Relaxed structures: HfNi5

Biaxial strain was applied to HfNi5 in the (100) plane. Positive strain is tensile. The atoms and the rest of the lattice relaxed, so that the only stress is the imposed one.

HfNi5 (Cmmm), relaxed in HISS:
{"group": "Cmmm", "cell": {"a": 3.662, "b": 10.575, "c": 3.649}, "sites": [["Hf", "2a", 0, 0, 0], ["Ni", "2c", 0, 0.5, 0.5], ["Ni", "4i", 0, 0.3292, 0], ["Ni", "4j", 0, 0.1733, 0.5]]}

HfNi5 (Cmmm), -3% biaxial strain in the (100) plane, relaxed in r2SCAN:
{"group": "Cmmm", "cell": {"a": 3.776, "b": 10.387, "c": 3.544}, "sites": [["Hf", "2a", 0, 0, 0], ["Ni", "2c", 0, 0.5, 0.5], ["Ni", "4i", 0, 0.3288, 0], ["Ni", "4j", 0, 0.1758, 0.5]]}

HfNi5 (Cmmm), -3% biaxial strain in the (100) plane, relaxed in PBEsol:
{"group": "Cmmm", "cell": {"a": 3.763, "b": 10.364, "c": 3.529}, "sites": [["Hf", "2a", 0, 0, 0], ["Ni", "2c", 0, 0.5, 0.5], ["Ni", "4i", 0, 0.329, 0], ["Ni", "4j", 0, 0.1755, 0.5]]}

HfNi5 (Cmmm), -3% biaxial strain in the (100) plane, relaxed in HISS:
{"group": "Cmmm", "cell": {"a": 3.782, "b": 10.257, "c": 3.539}, "sites": [["Hf", "2a", 0, 0, 0], ["Ni", "2c", 0, 0.5, 0.5], ["Ni", "4i", 0, 0.3297, 0], ["Ni", "4j", 0, 0.1741, 0.5]]}

HfNi5 (Cmmm), -1.5% biaxial strain in the (100) plane, relaxed in r2SCAN:
{"group": "Cmmm", "cell": {"a": 3.712, "b": 10.547, "c": 3.599}, "sites": [["Hf", "2a", 0, 0, 0], ["Ni", "2c", 0, 0.5, 0.5], ["Ni", "4i", 0, 0.3283, 0], ["Ni", "4j", 0, 0.1753, 0.5]]}

HfNi5 (Cmmm), -1.5% biaxial strain in the (100) plane, relaxed in PBEsol:
{"group": "Cmmm", "cell": {"a": 3.7, "b": 10.524, "c": 3.583}, "sites": [["Hf", "2a", 0, 0, 0], ["Ni", "2c", 0, 0.5, 0.5], ["Ni", "4i", 0, 0.3286, 0], ["Ni", "4j", 0, 0.175, 0.5]]}

HfNi5 (Cmmm), -1.5% biaxial strain in the (100) plane, relaxed in HISS:
{"group": "Cmmm", "cell": {"a": 3.722, "b": 10.416, "c": 3.594}, "sites": [["Hf", "2a", 0, 0, 0], ["Ni", "2c", 0, 0.5, 0.5], ["Ni", "4i", 0, 0.3294, 0], ["Ni", "4j", 0, 0.1737, 0.5]]}

HfNi5 (Cmmm), +1.5% biaxial strain in the (100) plane, relaxed in r2SCAN:
{"group": "Cmmm", "cell": {"a": 3.58, "b": 10.869, "c": 3.708}, "sites": [["Hf", "2a", 0, 0, 0], ["Ni", "2c", 0, 0.5, 0.5], ["Ni", "4i", 0, 0.3278, 0], ["Ni", "4j", 0, 0.1743, 0.5]]}

HfNi5 (Cmmm), +1.5% biaxial strain in the (100) plane, relaxed in PBEsol:
{"group": "Cmmm", "cell": {"a": 3.57, "b": 10.845, "c": 3.692}, "sites": [["Hf", "2a", 0, 0, 0], ["Ni", "2c", 0, 0.5, 0.5], ["Ni", "4i", 0, 0.328, 0], ["Ni", "4j", 0, 0.1741, 0.5]]}

HfNi5 (Cmmm), +1.5% biaxial strain in the (100) plane, relaxed in HISS:
{"group": "Cmmm", "cell": {"a": 3.601, "b": 10.733, "c": 3.704}, "sites": [["Hf", "2a", 0, 0, 0], ["Ni", "2c", 0, 0.5, 0.5], ["Ni", "4i", 0, 0.3291, 0], ["Ni", "4j", 0, 0.1729, 0.5]]}

HfNi5 (Cmmm), +3% biaxial strain in the (100) plane, relaxed in r2SCAN:
{"group": "Cmmm", "cell": {"a": 3.514, "b": 11.029, "c": 3.763}, "sites": [["Hf", "2a", 0, 0, 0], ["Ni", "2c", 0, 0.5, 0.5], ["Ni", "4i", 0, 0.3277, 0], ["Ni", "4j", 0, 0.1739, 0.5]]}

HfNi5 (Cmmm), +3% biaxial strain in the (100) plane, relaxed in PBEsol:
{"group": "Cmmm", "cell": {"a": 3.503, "b": 11.005, "c": 3.747}, "sites": [["Hf", "2a", 0, 0, 0], ["Ni", "2c", 0, 0.5, 0.5], ["Ni", "4i", 0, 0.3279, 0], ["Ni", "4j", 0, 0.1737, 0.5]]}

HfNi5 (Cmmm), +3% biaxial strain in the (100) plane, relaxed in HISS:
{"group": "Cmmm", "cell": {"a": 3.536, "b": 10.892, "c": 3.758}, "sites": [["Hf", "2a", 0, 0, 0], ["Ni", "2c", 0, 0.5, 0.5], ["Ni", "4i", 0, 0.3291, 0], ["Ni", "4j", 0, 0.1725, 0.5]]}

HfNi5 (Cmmm), +3% biaxial strain in the (100) plane, relaxed in HSE06:
{"group": "Cmmm", "cell": {"a": 3.544, "b": 10.969, "c": 3.77}, "sites": [["Hf", "2a", 0, 0, 0], ["Ni", "2c", 0, 0.5, 0.5], ["Ni", "4i", 0, 0.3288, 0], ["Ni", "4j", 0, 0.1728, 0.5]]}

HfNi5 (Cmmm), +3% biaxial strain in the (100) plane, other dimensions held, relaxed in r2SCAN:
{"group": "Cmmm", "cell": {"a": 3.647, "b": 11.029, "c": 3.763}, "sites": [["Hf", "2a", 0, 0, 0], ["Ni", "2c", 0, 0.5, 0.5], ["Ni", "4i", 0, 0.328, 0], ["Ni", "4j", 0, 0.1745, 0.5]]}

HfNi5 (Cmmm), +3% biaxial strain in the (100) plane, other dimensions held, relaxed in PBEsol:
{"group": "Cmmm", "cell": {"a": 3.636, "b": 11.005, "c": 3.747}, "sites": [["Hf", "2a", 0, 0, 0], ["Ni", "2c", 0, 0.5, 0.5], ["Ni", "4i", 0, 0.3282, 0], ["Ni", "4j", 0, 0.1742, 0.5]]}

HfNi5 (Cmmm), +3% biaxial strain in the (100) plane, other dimensions held, relaxed in HISS:
{"group": "Cmmm", "cell": {"a": 3.662, "b": 10.892, "c": 3.758}, "sites": [["Hf", "2a", 0, 0, 0], ["Ni", "2c", 0, 0.5, 0.5], ["Ni", "4i", 0, 0.3297, 0], ["Ni", "4j", 0, 0.1727, 0.5]]}
